Relaxed structures: In3Ga2P4As

In In3Ga2P4As, one As atom in 5 was replaced by Si, Se or Te. All runs used one cell of 50 atoms, in which the atoms and the lattice relaxed.

In3Ga2P4As (I-4m2), relaxed in r2SCAN+rVV10:
{"group": "I-4m2", "cell": {"a": 4.046, "c": 28.945}, "sites": [["As", "2d", 0, 0.5, 0.75], ["Ga", "4e", 0, 0, 0.4029], ["In", "2a", 0, 0, 0], ["In", "4e", 0, 0, 0.1943], ["P", "4f", 0, 0.5, 0.1415], ["P", "4f", 0, 0.5, 0.5527]]}

Si substituting for As in In3Ga2P4As (I-4m2), 1 in 5, spin-polarized, relaxed in r2SCAN:
{"group": "I-4", "cell": {"a": 9.047, "c": 29.211}, "sites": [["As", "8g", 0.1009, 0.8007, 0.7497], ["Ga", "4e", 0, 0, 0.4032], ["Ga", "8g", 0.0999, 0.3, 0.9031], ["Ga", "8g", 0.1002, 0.2995, 0.0971], ["In", "2a", 0, 0, 0], ["In", "4e", 0, 0, 0.1939], ["In", "8g", 0.0968, 0.3065, 0.3054], ["In", "8g", 0.0998, 0.3003, 0.4999], ["In", "8g", 0.1007, 0.2995, 0.694], ["P", "4f", 0, 0.5, 0.0528], ["P", "4f", 0, 0.5, 0.6415], ["P", "8g", 0.0991, 0.8005, 0.3587], ["P", "8g", 0.1, 0.7998, 0.5525], ["P", "8g", 0.1001, 0.7998, 0.9475], ["P", "8g", 0.101, 0.8, 0.1413], ["Si", "2c", 0, 0.5, 0.25]]}

Si substituting for As in In3Ga2P4As (I-4m2), 1 in 5, spin-polarized, relaxed in PBEsol:
{"group": "I-4", "cell": {"a": 9.013, "c": 29.089}, "sites": [["As", "8g", 0.1011, 0.8008, 0.7496], ["Ga", "4e", 0, 0, 0.4033], ["Ga", "8g", 0.0999, 0.3, 0.9032], ["Ga", "8g", 0.1002, 0.2995, 0.0971], ["In", "2a", 0, 0, 0], ["In", "4e", 0, 0, 0.1939], ["In", "8g", 0.0967, 0.3067, 0.3055], ["In", "8g", 0.0998, 0.3003, 0.4999], ["In", "8g", 0.1009, 0.2996, 0.694], ["P", "4f", 0, 0.5, 0.0528], ["P", "4f", 0, 0.5, 0.6415], ["P", "8g", 0.099, 0.8004, 0.3587], ["P", "8g", 0.1, 0.7998, 0.5524], ["P", "8g", 0.1001, 0.7997, 0.9476], ["P", "8g", 0.101, 0.7999, 0.1413], ["Si", "2c", 0, 0.5, 0.25]]}

Si substituting for As in In3Ga2P4As (I-4m2), 1 in 5, spin-polarized, relaxed in r2SCAN+rVV10:
{"group": "I-4", "cell": {"a": 9.013, "c": 29.124}, "sites": [["As", "8g", 0.1009, 0.8007, 0.7496], ["Ga", "4e", 0, 0, 0.4033], ["Ga", "8g", 0.0999, 0.3, 0.9031], ["Ga", "8g", 0.1002, 0.2995, 0.0971], ["In", "2a", 0, 0, 0], ["In", "4e", 0, 0, 0.194], ["In", "8g", 0.0968, 0.3065, 0.3055], ["In", "8g", 0.0998, 0.3003, 0.4999], ["In", "8g", 0.1008, 0.2996, 0.694], ["P", "4f", 0, 0.5, 0.0529], ["P", "4f", 0, 0.5, 0.6415], ["P", "8g", 0.0991, 0.8005, 0.3588], ["P", "8g", 0.1, 0.7998, 0.5525], ["P", "8g", 0.1001, 0.7998, 0.9475], ["P", "8g", 0.101, 0.8, 0.1413], ["Si", "2c", 0, 0.5, 0.25]]}

Se substituting for As in In3Ga2P4As (I-4m2), 1 in 5, relaxed in r2SCAN:
{"group": "I-4", "cell": {"a": 9.106, "c": 29.122}, "sites": [["As", "8g", 0.1031, 0.7998, 0.7504], ["Ga", "4e", 0, 0, 0.4036], ["Ga", "8g", 0.0994, 0.3005, 0.9033], ["Ga", "8g", 0.1002, 0.2999, 0.0963], ["In", "2a", 0, 0, 0], ["In", "4e", 0, 0, 0.1944], ["In", "8g", 0.0973, 0.2992, 0.6941], ["In", "8g", 0.1001, 0.2999, 0.5], ["In", "8g", 0.1033, 0.2936, 0.3083], ["P", "4f", 0, 0.5, 0.0525], ["P", "4f", 0, 0.5, 0.6416], ["P", "8g", 0.0985, 0.8015, 0.1411], ["P", "8g", 0.0999, 0.7999, 0.9476], ["P", "8g", 0.1, 0.7997, 0.5526], ["P", "8g", 0.1018, 0.8004, 0.3589], ["Se", "2c", 0, 0.5, 0.25]]}

Se substituting for As in In3Ga2P4As (I-4m2), 1 in 5, relaxed in PBEsol:
{"group": "I-4", "cell": {"a": 9.072, "c": 29.001}, "sites": [["As", "8g", 0.1032, 0.7997, 0.7505], ["Ga", "4e", 0, 0, 0.4036], ["Ga", "8g", 0.0995, 0.3005, 0.9033], ["Ga", "8g", 0.1002, 0.2999, 0.0962], ["In", "2a", 0, 0, 0], ["In", "4e", 0, 0, 0.1943], ["In", "8g", 0.0969, 0.299, 0.694], ["In", "8g", 0.1001, 0.2999, 0.5], ["In", "8g", 0.1032, 0.2939, 0.3083], ["P", "4f", 0, 0.5, 0.0524], ["P", "4f", 0, 0.5, 0.6415], ["P", "8g", 0.0984, 0.8015, 0.141], ["P", "8g", 0.0998, 0.7999, 0.9476], ["P", "8g", 0.1, 0.7997, 0.5525], ["P", "8g", 0.1019, 0.8004, 0.3589], ["Se", "2c", 0, 0.5, 0.25]]}

Se substituting for As in In3Ga2P4As (I-4m2), 1 in 5, relaxed in r2SCAN+rVV10:
{"group": "I-4", "cell": {"a": 9.073, "c": 29.025}, "sites": [["As", "8g", 0.1034, 0.7999, 0.7504], ["Ga", "4e", 0, 0, 0.4036], ["Ga", "8g", 0.0994, 0.3004, 0.9033], ["Ga", "8g", 0.1002, 0.2999, 0.0963], ["In", "2a", 0, 0, 0], ["In", "4e", 0, 0, 0.1944], ["In", "8g", 0.097, 0.2991, 0.6942], ["In", "8g", 0.1, 0.2999, 0.5], ["In", "8g", 0.1032, 0.2938, 0.3084], ["P", "4f", 0, 0.5, 0.0525], ["P", "4f", 0, 0.5, 0.6415], ["P", "8g", 0.0984, 0.8015, 0.1411], ["P", "8g", 0.0998, 0.7999, 0.9475], ["P", "8g", 0.1, 0.7997, 0.5526], ["P", "8g", 0.1019, 0.8004, 0.3589], ["Se", "2c", 0, 0.5, 0.25]]}

Te substituting for As in In3Ga2P4As (I-4m2), 1 in 5, relaxed in r2SCAN:
{"group": "I-4", "cell": {"a": 9.135, "c": 29.183}, "sites": [["As", "8g", 0.0986, 0.7993, 0.7501], ["Ga", "4e", 0, 0, 0.4046], ["Ga", "8g", 0.0981, 0.3007, 0.9039], ["Ga", "8g", 0.0998, 0.3001, 0.096], ["In", "2a", 0, 0, 0], ["In", "4e", 0, 0, 0.1944], ["In", "8g", 0.0999, 0.2999, 0.4999], ["In", "8g", 0.1001, 0.3008, 0.694], ["In", "8g", 0.1083, 0.2834, 0.3109], ["P", "4f", 0, 0.5, 0.0524], ["P", "4f", 0, 0.5, 0.6413], ["P", "8g", 0.0991, 0.8038, 0.1403], ["P", "8g", 0.1005, 0.7993, 0.5522], ["P", "8g", 0.1005, 0.7999, 0.9479], ["P", "8g", 0.1029, 0.8022, 0.3598], ["Te", "2c", 0, 0.5, 0.25]]}

Te substituting for As in In3Ga2P4As (I-4m2), 1 in 5, relaxed in PBEsol:
{"group": "I-4", "cell": {"a": 9.101, "c": 29.059}, "sites": [["As", "8g", 0.099, 0.7992, 0.7502], ["Ga", "4e", 0, 0, 0.4046], ["Ga", "8g", 0.0981, 0.3008, 0.9039], ["Ga", "8g", 0.0998, 0.3001, 0.096], ["In", "2a", 0, 0, 0], ["In", "4e", 0, 0, 0.1944], ["In", "8g", 0.0997, 0.3006, 0.6939], ["In", "8g", 0.0999, 0.2999, 0.4999], ["In", "8g", 0.1081, 0.2838, 0.311], ["P", "4f", 0, 0.5, 0.0523], ["P", "4f", 0, 0.5, 0.6413], ["P", "8g", 0.099, 0.8039, 0.1403], ["P", "8g", 0.1005, 0.7998, 0.9479], ["P", "8g", 0.1005, 0.7992, 0.5522], ["P", "8g", 0.103, 0.8022, 0.3599], ["Te", "2c", 0, 0.5, 0.25]]}

Te substituting for As in In3Ga2P4As (I-4m2), 1 in 5, relaxed in r2SCAN+rVV10:
{"group": "I-4", "cell": {"a": 9.102, "c": 29.082}, "sites": [["As", "8g", 0.0987, 0.7993, 0.7501], ["Ga", "4e", 0, 0, 0.4046], ["Ga", "8g", 0.098, 0.3007, 0.9039], ["Ga", "8g", 0.0998, 0.3001, 0.096], ["In", "2a", 0, 0, 0], ["In", "4e", 0, 0, 0.1944], ["In", "8g", 0.0999, 0.2999, 0.4999], ["In", "8g", 0.1001, 0.3008, 0.694], ["In", "8g", 0.1083, 0.2834, 0.311], ["P", "4f", 0, 0.5, 0.0524], ["P", "4f", 0, 0.5, 0.6413], ["P", "8g", 0.099, 0.8038, 0.1403], ["P", "8g", 0.1005, 0.7998, 0.9478], ["P", "8g", 0.1005, 0.7992, 0.5523], ["P", "8g", 0.103, 0.8022, 0.3598], ["Te", "2c", 0, 0.5, 0.25]]}
